Relaxed structures: Ge2Si3

In Ge2Si3, one Si atom in 18 (site 3 of 6) was replaced by B or Ga. All runs used one cell of 30 atoms, in which the atoms and the lattice relaxed.

Ge2Si3 (Cm), relaxed in PBEsol (GPAW):
{"group": "Cm", "cell": {"a": 6.777, "b": 3.913, "c": 16.131, "beta": 98.04}, "sites": [["Ge", "2a", 0.1012, 0, 0.3037], ["Ge", "2a", 0.1497, 0.5, 0.949], ["Ge", "2a", 0.2009, 0.5, 0.1028], ["Ge", "2a", 0.2982, 0, 0.8948], ["Si", "2a", 0.0006, 0.5, 0.5018], ["Si", "2a", 0.051, 0, 0.1531], ["Si", "2a", 0.248, 0, 0.7441], ["Si", "2a", 0.3497, 0.5, 0.5492], ["Si", "2a", 0.399, 0.5, 0.6969], ["Si", "2a", 0.4515, 0, 0.3546]]}

B substituting for Si (site 3 of 6) in Ge2Si3 (Cm), 1 in 18, relaxed in PBEsol (GPAW):
30
Lattice="0.0002 6.7004 0.0018 5.803 3.3504 0.0037 -1.9419 -1.1211 -15.8431" pbc="T T T"
Ge -0.003 -0.002 -14.19
Ge 1.924 3.349 -14.216
Ge 3.862 6.692 -14.214
Si -0.008 2.239 -13.373
Si 3.853 2.224 -13.384
Si 1.935 5.574 -13.371
Ge -0.005 2.244 -10.97
Ge 3.851 2.223 -10.979
Ge 1.941 5.574 -10.968
Si 1.911 1.104 -10.119
Si -0.009 4.485 -10.12
Si 3.88 4.45 -10.118
Si 1.727 0.997 -7.768
Si 4.071 4.347 -7.766
Si -0.003 4.702 -7.768
Si 1.93 3.349 -7.187
Si 3.865 6.697 -7.186
B -0.003 -0.002 -7.15
Si -0.002 -0.001 -5.088
Si 1.934 3.351 -4.835
Si 3.869 6.7 -4.833
Si 0 2.187 -4.143
Si 3.905 2.255 -4.14
Si 1.894 5.607 -4.141
Ge 0.004 2.213 -1.738
Ge 3.881 2.241 -1.737
Ge 1.919 5.597 -1.736
Ge 1.945 1.123 -0.805
Ge -0.001 4.454 -0.825
Ge 3.857 4.473 -0.823

Ga substituting for Si (site 3 of 6) in Ge2Si3 (Cm), 1 in 18, relaxed in PBEsol (GPAW):
30
Lattice="0.0001 6.7881 0.002 5.8789 3.3942 0.004 -1.9678 -1.1361 -16.012" pbc="T T T"
Ge -0.01 -0.006 -14.37
Ge 1.956 3.388 -14.351
Ge 3.912 6.788 -14.349
Si -0.007 2.252 -13.553
Si 1.947 5.656 -13.551
Si 3.917 2.261 -13.541
Ge -0.007 2.248 -11.145
Ge 3.923 2.265 -11.134
Ge 1.944 5.658 -11.143
Si 1.964 1.134 -10.322
Si -0.006 4.504 -10.322
Si 3.898 4.531 -10.32
Si 1.993 1.15 -7.972
Si -0.004 4.481 -7.974
Si 3.879 4.545 -7.972
Ga -0.007 -0.004 -7.24
Si 1.955 3.391 -7.245
Si 3.915 6.786 -7.243
Si 1.959 3.393 -4.867
Si 3.918 6.788 -4.865
Si 0.001 0.001 -4.817
Si -0.002 2.261 -4.104
Si 3.92 2.263 -4.104
Si 1.957 5.656 -4.102
Ge -0.002 2.276 -1.694
Ge 3.913 2.259 -1.693
Ge 1.97 5.649 -1.692
Ge 1.951 1.127 -0.813
Ge 0 4.534 -0.798
Ge 3.927 4.521 -0.796
